Relaxed structures: Ta2MoCrN4

Films of Ta2MoCrN4 with (11-20) faces were cut to different thicknesses. Each has the bulk's composition, and bare surfaces. The in-plane lattice was held at the bulk's, and all atoms relaxed.

Ta2MoCrN4 (P-6m2), relaxed in r2SCAN+rVV10:
{"group": "P-6m2", "cell": {"a": 2.837, "c": 11.287}, "sites": [["Cr", "1b", 0, 0, 0.5], ["Mo", "1a", 0, 0, 0], ["N", "2h", "1/3", "2/3", 0.1226], ["N", "2i", "2/3", "1/3", 0.3891], ["Ta", "2g", 0, 0, 0.258]]}

The (11-20) surface of Ta2MoCrN4 (P-6m2), 4.2 Å film, relaxed in r2SCAN:
24
Lattice="11.2996 0 0 0 4.9256 0 0 0 15.8305" pbc="T T F"
N 1.505 0.873 6.523
N 9.795 0.873 6.523
N 4.238 4.04 6.548
N 7.061 4.04 6.548
Ta 2.914 2.461 6.579
Ta 8.386 2.461 6.579
Mo 0 2.235 6.761
Cr 5.65 2.789 6.946
Ta 2.892 0.008 7.915
Ta 8.407 0.008 7.915
N 4.274 1.581 7.915
N 7.026 1.581 7.915
N 1.556 3.325 7.915
N 9.743 3.325 7.915
Mo 0 4.847 7.915
Cr 5.65 4.89 7.915
Cr 5.65 2.789 8.884
Mo 0 2.235 9.069
N 1.505 0.873 9.308
N 9.795 0.873 9.308
Ta 2.914 2.461 9.251
Ta 8.386 2.461 9.251
N 4.238 4.04 9.283
N 7.061 4.04 9.283

The (11-20) surface of Ta2MoCrN4 (P-6m2), 4.2 Å film, relaxed in PBEsol:
24
Lattice="11.2301 0 0 0 4.9042 0 0 0 15.8305" pbc="T T F"
N 1.483 0.866 6.534
N 9.747 0.866 6.534
Ta 2.89 2.446 6.573
Ta 8.34 2.446 6.573
N 4.244 4.021 6.575
N 6.986 4.021 6.575
Mo 0 2.235 6.742
Cr 5.615 2.754 6.929
Ta 2.87 0.004 7.915
Cr 5.615 0.008 7.915
Ta 8.361 0.004 7.915
N 4.236 1.585 7.915
N 6.994 1.585 7.915
N 1.528 3.298 7.915
N 9.703 3.298 7.915
Mo 0 4.856 7.915
Cr 5.615 2.754 8.901
Mo 0 2.235 9.088
N 1.483 0.866 9.297
N 9.747 0.866 9.297
Ta 2.89 2.446 9.258
Ta 8.34 2.446 9.258
N 4.244 4.021 9.256
N 6.986 4.021 9.256

The (11-20) surface of Ta2MoCrN4 (P-6m2), 4.2 Å film, relaxed in r2SCAN+rVV10:
24
Lattice="11.2946 0 0 0 4.9131 0 0 0 15.8305" pbc="T T F"
N 1.503 0.868 6.524
N 9.792 0.868 6.524
Ta 2.913 2.453 6.578
Ta 8.382 2.453 6.578
N 4.241 4.033 6.55
N 7.054 4.033 6.55
Mo 0 2.232 6.76
Cr 5.647 2.779 6.944
Ta 2.891 0.006 7.915
Ta 8.403 0.006 7.915
N 4.272 1.579 7.915
N 7.022 1.579 7.915
N 1.554 3.314 7.915
N 9.74 3.314 7.915
Mo 0 4.835 7.915
Cr 5.647 4.888 7.915
Cr 5.647 2.779 8.887
Mo 0 2.232 9.071
N 1.503 0.868 9.307
N 9.792 0.868 9.307
Ta 2.913 2.453 9.252
Ta 8.382 2.453 9.252
N 4.241 4.033 9.28
N 7.054 4.033 9.28

The (11-20) surface of Ta2MoCrN4 (P-6m2), 5.7 Å film, spin-polarized, relaxed in r2SCAN:
32
Lattice="11.2996 0 0 0 4.9256 0 0 0 17.2457" pbc="T T F"
N 4.179 3.993 6.287
N 7.12 3.993 6.287
Ta 2.841 2.523 6.5
Ta 8.458 2.523 6.5
N 1.527 0.825 6.591
N 9.773 0.825 6.591
Cr 5.65 0.301 6.681
Mo 0 2.204 6.761
Cr 5.65 2.812 7.051
N 4.232 1.564 7.604
N 7.068 1.564 7.604
Ta 2.934 0.001 7.839
Ta 8.366 0.001 7.839
N 1.528 3.266 7.843
N 9.772 3.266 7.843
Mo 0 4.82 7.831
N 1.528 0.803 9.403
N 9.772 0.803 9.403
Mo 0 2.358 9.415
Ta 2.934 2.464 9.407
Ta 8.366 2.464 9.407
N 4.232 4.027 9.642
N 7.068 4.027 9.642
Cr 5.65 0.349 10.195
Mo 0 4.667 10.485
Cr 5.65 2.763 10.565
Ta 2.841 0.06 10.746
Ta 8.458 0.06 10.746
N 1.527 3.287 10.655
N 9.773 3.287 10.655
N 4.179 1.53 10.959
N 7.12 1.53 10.959

The (11-20) surface of Ta2MoCrN4 (P-6m2), 5.7 Å film, spin-polarized, relaxed in PBEsol (doubtful):
32
Lattice="11.2301 0 0 0 4.9042 0 0 0 17.2457" pbc="T T F"
N 4.176 3.99 6.359
N 7.054 3.99 6.359
Ta 2.844 2.498 6.524
Ta 8.386 2.498 6.524
N 1.485 0.836 6.58
N 9.745 0.836 6.58
Mo 0 2.227 6.724
Cr 5.615 0.281 6.853
Cr 5.615 2.763 7.113
N 4.189 1.573 7.69
N 7.041 1.573 7.69
Mo 0 4.826 7.818
N 1.468 3.233 7.857
N 9.762 3.233 7.857
Ta 2.898 4.89 7.851
Ta 8.332 4.89 7.851
N 1.468 0.781 9.389
N 9.762 0.781 9.389
Mo 0 2.374 9.428
Ta 2.898 2.438 9.395
Ta 8.332 2.438 9.395
N 4.189 4.025 9.556
N 7.041 4.025 9.556
Cr 5.615 0.311 10.133
Cr 5.615 2.733 10.392
Mo 0 4.679 10.521
Ta 2.844 0.046 10.722
Ta 8.386 0.046 10.722
N 1.485 3.288 10.665
N 9.745 3.288 10.665
N 4.176 1.538 10.887
N 7.054 1.538 10.887

The (11-20) surface of Ta2MoCrN4 (P-6m2), 5.7 Å film, spin-polarized, relaxed in r2SCAN+rVV10:
32
Lattice="11.2946 0 0 0 4.9131 0 0 0 17.2457" pbc="T T F"
N 4.18 3.985 6.296
N 7.114 3.985 6.296
Ta 2.842 2.515 6.504
Ta 8.452 2.515 6.504
N 1.523 0.82 6.589
N 9.771 0.82 6.589
Cr 5.647 0.305 6.692
Mo 0 2.203 6.752
Cr 5.647 2.811 7.071
N 4.231 1.562 7.619
N 7.064 1.562 7.619
N 1.518 3.251 7.848
N 9.776 3.251 7.848
Mo 0 4.81 7.832
Ta 2.931 4.911 7.845
Ta 8.364 4.911 7.845
N 1.518 0.795 9.397
N 9.776 0.795 9.397
Mo 0 2.353 9.414
Ta 2.931 2.454 9.4
Ta 8.364 2.454 9.4
N 4.231 4.019 9.626
N 7.064 4.019 9.626
Cr 5.647 0.355 10.174
Mo 0 4.659 10.494
Cr 5.647 2.762 10.554
Ta 2.842 0.058 10.742
Ta 8.452 0.058 10.742
N 1.523 3.277 10.657
N 9.771 3.277 10.657
N 4.18 1.528 10.95
N 7.114 1.528 10.95

The (11-20) surface of Ta2MoCrN4 (P-6m2), 7.1 Å film, relaxed in r2SCAN:
40
Lattice="11.2996 0 0 0 4.9256 0 0 0 18.6609" pbc="T T F"
N 1.453 0.924 6.547
N 9.847 0.924 6.547
Ta 2.926 2.457 6.541
Ta 8.373 2.457 6.541
Mo 0 2.365 6.564
N 4.333 3.995 6.653
N 6.966 3.995 6.653
Cr 5.65 2.632 6.764
Ta 2.896 0.002 7.791
Ta 8.403 0.002 7.791
Mo 0 0.023 7.854
N 4.377 1.611 7.883
N 6.923 1.611 7.883
N 1.39 3.307 7.852
N 9.909 3.307 7.852
Cr 5.65 4.876 7.96
N 1.395 0.825 9.33
N 9.904 0.825 9.33
Cr 5.65 2.447 9.33
Mo 0 2.479 9.33
Ta 2.883 2.468 9.33
Ta 8.416 2.468 9.33
N 4.363 4.086 9.33
N 6.936 4.086 9.33
Cr 5.65 4.876 10.701
Mo 0 0.023 10.807
N 4.377 1.611 10.778
N 6.923 1.611 10.778
N 1.39 3.307 10.809
N 9.909 3.307 10.809
Ta 2.896 0.002 10.87
Ta 8.403 0.002 10.87
Cr 5.65 2.632 11.897
N 4.333 3.995 12.008
N 6.966 3.995 12.008
N 1.453 0.924 12.114
N 9.847 0.924 12.114
Mo 0 2.365 12.097
Ta 2.926 2.457 12.12
Ta 8.373 2.457 12.12

The (11-20) surface of Ta2MoCrN4 (P-6m2), 7.1 Å film, relaxed in PBEsol:
40
Lattice="11.2301 0 0 0 4.9042 0 0 0 18.6609" pbc="T T F"
N 1.432 0.924 6.567
N 9.799 0.924 6.567
Mo 0 2.359 6.579
Ta 2.9 2.449 6.555
Ta 8.33 2.449 6.555
N 4.321 3.972 6.675
N 6.909 3.972 6.675
Cr 5.615 2.614 6.789
Ta 2.877 0.004 7.813
Ta 8.353 0.004 7.813
Mo 0 0.022 7.864
N 4.35 1.606 7.905
N 6.88 1.606 7.905
N 1.38 3.289 7.867
N 9.85 3.289 7.867
Cr 5.615 4.86 7.964
N 1.379 0.821 9.33
N 9.851 0.821 9.33
Cr 5.615 2.428 9.33
Mo 0 2.467 9.33
Ta 2.865 2.457 9.33
Ta 8.365 2.457 9.33
N 4.342 4.069 9.33
N 6.889 4.069 9.33
Cr 5.615 4.86 10.697
Mo 0 0.022 10.797
Ta 2.877 0.004 10.848
Ta 8.353 0.004 10.848
N 4.35 1.606 10.756
N 6.88 1.606 10.756
N 1.38 3.289 10.794
N 9.85 3.289 10.794
Cr 5.615 2.614 11.872
N 4.321 3.972 11.986
N 6.909 3.972 11.986
N 1.432 0.924 12.094
N 9.799 0.924 12.094
Mo 0 2.359 12.082
Ta 2.9 2.449 12.106
Ta 8.33 2.449 12.106

The (11-20) surface of Ta2MoCrN4 (P-6m2), 7.1 Å film, relaxed in r2SCAN+rVV10:
40
Lattice="11.2946 0 0 0 4.9131 0 0 0 18.6609" pbc="T T F"
Ta 2.926 2.451 6.544
Ta 8.369 2.451 6.544
N 1.451 0.92 6.551
N 9.843 0.92 6.551
Mo 0 2.361 6.567
N 4.334 3.987 6.657
N 6.96 3.987 6.657
Cr 5.647 2.624 6.766
Ta 2.895 0.002 7.798
Ta 8.4 0.002 7.798
Mo 0 0.022 7.856
N 4.377 1.608 7.889
N 6.918 1.608 7.889
N 1.389 3.297 7.857
N 9.906 3.297 7.857
Cr 5.647 4.866 7.962
N 1.394 0.822 9.33
N 9.901 0.822 9.33
Cr 5.647 2.44 9.33
Mo 0 2.472 9.33
Ta 2.882 2.462 9.33
Ta 8.413 2.462 9.33
N 4.364 4.076 9.33
N 6.931 4.076 9.33
Cr 5.647 4.866 10.699
Mo 0 0.022 10.804
N 4.377 1.608 10.772
N 6.918 1.608 10.772
N 1.389 3.297 10.804
N 9.906 3.297 10.804
Ta 2.895 0.002 10.863
Ta 8.4 0.002 10.863
Cr 5.647 2.624 11.894
N 4.334 3.987 12.004
N 6.96 3.987 12.004
N 1.451 0.92 12.11
N 9.843 0.92 12.11
Mo 0 2.361 12.094
Ta 2.926 2.451 12.117
Ta 8.369 2.451 12.117
